Computed properties of V4LiCuC2 (P-6m2)

V4LiCuC2 was modelled from V4AuCuC2 (P-6m2) by replacing Au by Li.

We optimised the atoms and lattice with plane-wave r2SCAN in our DFT code, keeping the symmetry. For comparison we relaxed it with PBEsol (our DFT code).

Computing times, on virtual CPUs of a shared AMD EPYC server
Method | k-points | One run
r2SCAN (our DFT code) | 14×14×3 | 36 s on 1 CPU
PBEsol (our DFT code) | 14×14×3 | 18 s on 1 CPU
SCAN (GPAW) | 14×14×3 | not given
HSE06 (our DFT code) | 11×11×3 | 45 s on 4 CPUs
HISS (our DFT code) | 11×11×3 | 39 s on 4 CPUs
One run is the wall time to compute the 8-atom cell from scratch, at fixed geometry with those k-points, plus any analysis of its bands, orbitals and charges, which differs between methods.

The formation energy's elemental references include diamond-cubic C. The resistivity is only the part that phonons cause in a perfect, ordered crystal, by the Boltzmann equation with harmonic phonons and no thermal expansion. In tests, half of 74 compounds measured 1.1 to 2 times r2SCAN's value, or 1.2 to 2.1 times PBEsol's, in part from their defects. A quarter measured more, carbides often several times as much, and a few about a third less than was computed. With a mean free path under about 3 nm a real metal's resistivity begins to saturate. That is left out, and may be why PBEsol puts titanium's and vanadium's about 25% high. Vanadium's is 60% high in r2SCAN, which makes its coupling too strong. The mean over directions is the inverse of the mean conductivity, and is near a polycrystal's value.

The crystal is hexagonal (P-6m2). Its primitive cell in JSON:
{"lattice_angstrom": [[2.8714, 0.0, 0.0], [-1.4357, 2.4867, 0.0], [0.0, 0.0, 13.5644]], "species": ["C", "C", "V", "V", "V", "V", "Cu", "Li"], "fractional": [[0.6667, 0.3333, 0.2353], [0.6667, 0.3333, 0.7647], [0.0, 0.0, 0.3159], [0.0, 0.0, 0.6841], [0.3333, 0.6667, 0.1529], [0.3333, 0.6667, 0.8471], [0.0, 0.0, 0.0], [0.3333, 0.6667, 0.5]]}

At 0 K, r2SCAN finds no imaginary vibration in a supercell of 400 atoms.

Method | Formation energy (eV/atom) | Volume per atom (Å³) | Resistivity from phonons at 300 K (mean over directions), in μΩ cm | Bulk modulus (GPa)
r2SCAN | −0.242 | 12.11 | 72.7 | n/a
PBEsol | −0.217 | 11.89 | 51.8 | 117

It has no band gap in r2SCAN, and the states at the Fermi level are mainly V d. It has none in HSE06 or HISS either.